Relaxed structures: C

Biaxial strain was applied to pure C in the (001) plane. Positive strain is tensile. The atoms and the rest of the lattice relaxed, so that the only stress is the imposed one.

C (Fd-3m), relaxed in PBE+D4 (our DFT code):
{"group": "Fd-3m", "origin": 2, "cell": {"a": 3.557}, "sites": [["C", "8b", 0.125, 0.125, 0.625]]}

C (Fd-3m), -0.5% biaxial strain in the (001) plane, relaxed in PBE (VASP):
{"group": "I4_1/amd", "origin": 2, "cell": {"a": 2.514, "c": 3.578}, "sites": [["C", "4b", 0, 0.25, 0.375]]}

C (Fd-3m), -0.5% biaxial strain in the (001) plane, relaxed in PBE+D4 (our DFT code):
{"group": "I4_1/amd", "origin": 2, "cell": {"a": 2.503, "c": 3.562}, "sites": [["C", "4b", 0, 0.25, 0.375]]}

C (Fd-3m), -0.5% biaxial strain in the (001) plane, relaxed in r2SCAN (our DFT code):
{"group": "I4_1/amd", "origin": 2, "cell": {"a": 2.505, "c": 3.564}, "sites": [["C", "4b", 0, 0.25, 0.375]]}

C (Fd-3m), -1% biaxial strain in the (001) plane, relaxed in PBE (VASP):
{"group": "I4_1/amd", "origin": 2, "cell": {"a": 2.502, "c": 3.582}, "sites": [["C", "4b", 0, 0.25, 0.375]]}

C (Fd-3m), -1% biaxial strain in the (001) plane, relaxed in PBE+D4 (our DFT code):
{"group": "I4_1/amd", "origin": 2, "cell": {"a": 2.49, "c": 3.566}, "sites": [["C", "4b", 0, 0.25, 0.375]]}

C (Fd-3m), -1% biaxial strain in the (001) plane, relaxed in r2SCAN (our DFT code):
{"group": "I4_1/amd", "origin": 2, "cell": {"a": 2.492, "c": 3.568}, "sites": [["C", "4b", 0, 0.25, 0.375]]}

C (Fd-3m), -1.5% biaxial strain in the (001) plane, relaxed in PBE (VASP):
{"group": "I4_1/amd", "origin": 2, "cell": {"a": 2.489, "c": 3.587}, "sites": [["C", "4b", 0, 0.25, 0.375]]}

C (Fd-3m), -1.5% biaxial strain in the (001) plane, relaxed in PBE+D4 (our DFT code):
{"group": "I4_1/amd", "origin": 2, "cell": {"a": 2.478, "c": 3.57}, "sites": [["C", "4b", 0, 0.25, 0.375]]}

C (Fd-3m), -1.5% biaxial strain in the (001) plane, relaxed in r2SCAN (our DFT code):
{"group": "I4_1/amd", "origin": 2, "cell": {"a": 2.48, "c": 3.572}, "sites": [["C", "4b", 0, 0.25, 0.375]]}

C (Fd-3m), -1.5% biaxial strain in the (001) plane, other dimensions held, relaxed in PBE (VASP):
{"group": "I4_1/amd", "origin": 2, "cell": {"a": 2.489, "c": 3.573}, "sites": [["C", "4b", 0, 0.25, 0.375]]}

C (Fd-3m), -1.5% biaxial strain in the (001) plane, other dimensions held, relaxed in PBE+D4 (our DFT code):
{"group": "I4_1/amd", "origin": 2, "cell": {"a": 2.478, "c": 3.557}, "sites": [["C", "4b", 0, 0.25, 0.375]]}

C (Fd-3m), -1.5% biaxial strain in the (001) plane, other dimensions held, relaxed in r2SCAN (our DFT code):
{"group": "I4_1/amd", "origin": 2, "cell": {"a": 2.48, "c": 3.56}, "sites": [["C", "4b", 0, 0.25, 0.375]]}
